Relaxed structures: SrAu2Zn2

In SrAu2Zn2, every Zn atom was replaced by Ga or Sn. Each began in the structure of SrAu2Zn2, and the atoms and the lattice relaxed within its symmetry.

SrAu2Zn2 (P4/nmm), relaxed in PBEsol (our DFT code):
{"group": "P4/nmm", "origin": 2, "cell": {"a": 4.468, "c": 10.393}, "sites": [["Au", "2a", 0.25, 0.75, 0], ["Au", "2c", 0.25, 0.25, 0.371], ["Sr", "2c", 0.25, 0.25, 0.7526], ["Zn", "2b", 0.25, 0.75, 0.5], ["Zn", "2c", 0.25, 0.25, 0.1271]]}

SrAu2Zn2 (P4/nmm), relaxed in N12 (VASP):
{"group": "P4/nmm", "origin": 2, "cell": {"a": 4.495, "c": 10.458}, "sites": [["Au", "2a", 0.25, 0.75, 0], ["Au", "2c", 0.25, 0.25, 0.3694], ["Sr", "2c", 0.25, 0.25, 0.7521], ["Zn", "2b", 0.25, 0.75, 0.5], ["Zn", "2c", 0.25, 0.25, 0.127]]}

SrAu2Zn2 (P4/nmm), relaxed in PBEsol+D3(BJ) (GPAW):
{"group": "P4/nmm", "origin": 2, "cell": {"a": 4.406, "c": 10.311}, "sites": [["Au", "2a", 0.25, 0.75, 0], ["Au", "2c", 0.25, 0.25, 0.3701], ["Sr", "2c", 0.25, 0.25, 0.7519], ["Zn", "2b", 0.25, 0.75, 0.5], ["Zn", "2c", 0.25, 0.25, 0.1281]]}

SrAu2Zn2 (P4/nmm), relaxed in LDA (SIESTA) (doubtful: it relaxed to a cell whose proportions differ from the given one's by over 8%):
{"group": "P4/nmm", "origin": 2, "cell": {"a": 4.563, "c": 9.665}, "sites": [["Au", "2a", 0.25, 0.75, 0], ["Au", "2c", 0.25, 0.25, 0.3801], ["Sr", "2c", 0.25, 0.25, 0.7519], ["Zn", "2b", 0.25, 0.75, 0.5], ["Zn", "2c", 0.25, 0.25, 0.1219]]}

SrAu2Ga2 (P4/nmm), relaxed in r2SCAN (our DFT code):
{"group": "P4/nmm", "origin": 2, "cell": {"a": 4.514, "c": 10.487}, "sites": [["Au", "2a", 0.25, 0.75, 0], ["Au", "2c", 0.25, 0.25, 0.3712], ["Ga", "2b", 0.25, 0.75, 0.5], ["Ga", "2c", 0.25, 0.25, 0.1257], ["Sr", "2c", 0.25, 0.25, 0.7495]]}

SrAu2Ga2 (P4/nmm), relaxed in PBEsol (our DFT code):
{"group": "P4/nmm", "origin": 2, "cell": {"a": 4.472, "c": 10.449}, "sites": [["Au", "2a", 0.25, 0.75, 0], ["Au", "2c", 0.25, 0.25, 0.3705], ["Ga", "2b", 0.25, 0.75, 0.5], ["Ga", "2c", 0.25, 0.25, 0.1268], ["Sr", "2c", 0.25, 0.25, 0.7496]]}

SrAu2Ga2 (P4/nmm), relaxed in N12 (VASP):
{"group": "P4/nmm", "origin": 2, "cell": {"a": 4.477, "c": 10.507}, "sites": [["Au", "2a", 0.25, 0.75, 0], ["Au", "2c", 0.25, 0.25, 0.3683], ["Ga", "2b", 0.25, 0.75, 0.5], ["Ga", "2c", 0.25, 0.25, 0.1264], ["Sr", "2c", 0.25, 0.25, 0.7484]]}

SrAu2Ga2 (P4/nmm), relaxed in PBEsol+D3(BJ) (GPAW):
{"group": "P4/nmm", "origin": 2, "cell": {"a": 4.408, "c": 10.447}, "sites": [["Au", "2a", 0.25, 0.75, 0], ["Au", "2c", 0.25, 0.25, 0.3696], ["Ga", "2b", 0.25, 0.75, 0.5], ["Ga", "2c", 0.25, 0.25, 0.129], ["Sr", "2c", 0.25, 0.25, 0.7495]]}

SrAu2Sn2 (P4/nmm), relaxed in r2SCAN (our DFT code):
{"group": "P4/nmm", "origin": 2, "cell": {"a": 4.687, "c": 11.441}, "sites": [["Au", "2a", 0.25, 0.75, 0], ["Au", "2c", 0.25, 0.25, 0.3624], ["Sn", "2b", 0.25, 0.75, 0.5], ["Sn", "2c", 0.25, 0.25, 0.1283], ["Sr", "2c", 0.25, 0.25, 0.7618]]}

SrAu2Sn2 (P4/nmm), relaxed in PBEsol (our DFT code):
{"group": "P4/nmm", "origin": 2, "cell": {"a": 4.638, "c": 11.412}, "sites": [["Au", "2a", 0.25, 0.75, 0], ["Au", "2c", 0.25, 0.25, 0.3618], ["Sn", "2b", 0.25, 0.75, 0.5], ["Sn", "2c", 0.25, 0.25, 0.1289], ["Sr", "2c", 0.25, 0.25, 0.7616]]}

SrAu2Sn2 (P4/nmm), relaxed in N12 (VASP):
{"group": "P4/nmm", "origin": 2, "cell": {"a": 4.617, "c": 11.629}, "sites": [["Au", "2a", 0.25, 0.75, 0], ["Au", "2c", 0.25, 0.25, 0.3581], ["Sn", "2b", 0.25, 0.75, 0.5], ["Sn", "2c", 0.25, 0.25, 0.1293], ["Sr", "2c", 0.25, 0.25, 0.7607]]}

SrAu2Sn2 (P4/nmm), relaxed in PBEsol+D3(BJ) (GPAW):
{"group": "P4/nmm", "origin": 2, "cell": {"a": 4.556, "c": 11.363}, "sites": [["Au", "2a", 0.25, 0.75, 0], ["Au", "2c", 0.25, 0.25, 0.3609], ["Sn", "2b", 0.25, 0.75, 0.5], ["Sn", "2c", 0.25, 0.25, 0.1303], ["Sr", "2c", 0.25, 0.25, 0.7594]]}

SrAu2Sn2 (P4/nmm), relaxed in LDA (SIESTA):
{"group": "P4/nmm", "origin": 2, "cell": {"a": 4.597, "c": 11.439}, "sites": [["Au", "2a", 0.25, 0.75, 0], ["Au", "2c", 0.25, 0.25, 0.3595], ["Sn", "2b", 0.25, 0.75, 0.5], ["Sn", "2c", 0.25, 0.25, 0.1294], ["Sr", "2c", 0.25, 0.25, 0.763]]}

SrAu2Sn2 (P4/nmm), held on the lattice of SrAu2Zn2, relaxed in r2SCAN (our DFT code):
{"group": "P4/nmm", "origin": 2, "cell": {"a": 4.527, "c": 10.37}, "sites": [["Au", "2a", 0.25, 0.75, 0], ["Au", "2c", 0.25, 0.25, 0.3694], ["Sn", "2b", 0.25, 0.75, 0.5], ["Sn", "2c", 0.25, 0.25, 0.1285], ["Sr", "2c", 0.25, 0.25, 0.7561]]}

SrAu2Sn2 (P4/nmm), held on the lattice of SrAu2Zn2, relaxed in PBEsol (our DFT code):
{"group": "P4/nmm", "origin": 2, "cell": {"a": 4.468, "c": 10.393}, "sites": [["Au", "2a", 0.25, 0.75, 0], ["Au", "2c", 0.25, 0.25, 0.3679], ["Sn", "2b", 0.25, 0.75, 0.5], ["Sn", "2c", 0.25, 0.25, 0.1294], ["Sr", "2c", 0.25, 0.25, 0.7559]]}

SrAu2Sn2 (P4/nmm), held on the lattice of SrAu2Zn2, relaxed in N12 (VASP):
{"group": "P4/nmm", "origin": 2, "cell": {"a": 4.495, "c": 10.459}, "sites": [["Au", "2a", 0.25, 0.75, 0], ["Au", "2c", 0.25, 0.25, 0.3666], ["Sn", "2b", 0.25, 0.75, 0.5], ["Sn", "2c", 0.25, 0.25, 0.1289], ["Sr", "2c", 0.25, 0.25, 0.7554]]}

SrAu2Sn2 (P4/nmm), held on the lattice of SrAu2Zn2, relaxed in PBEsol+D3(BJ) (GPAW):
{"group": "P4/nmm", "origin": 2, "cell": {"a": 4.406, "c": 10.311}, "sites": [["Au", "2a", 0.25, 0.75, 0], ["Au", "2c", 0.25, 0.25, 0.3675], ["Sn", "2b", 0.25, 0.75, 0.5], ["Sn", "2c", 0.25, 0.25, 0.1303], ["Sr", "2c", 0.25, 0.25, 0.7548]]}

SrAu2Sn2 (P4/nmm), held on the lattice of SrAu2Zn2, relaxed in LDA (SIESTA) (doubtful: it relaxed to a cell whose proportions differ from the given one's by over 8%):
{"group": "P4/nmm", "origin": 2, "cell": {"a": 4.563, "c": 9.666}, "sites": [["Au", "2a", 0.25, 0.75, 0], ["Au", "2c", 0.25, 0.25, 0.3764], ["Sn", "2b", 0.25, 0.75, 0.5], ["Sn", "2c", 0.25, 0.25, 0.1249], ["Sr", "2c", 0.25, 0.25, 0.7535]]}
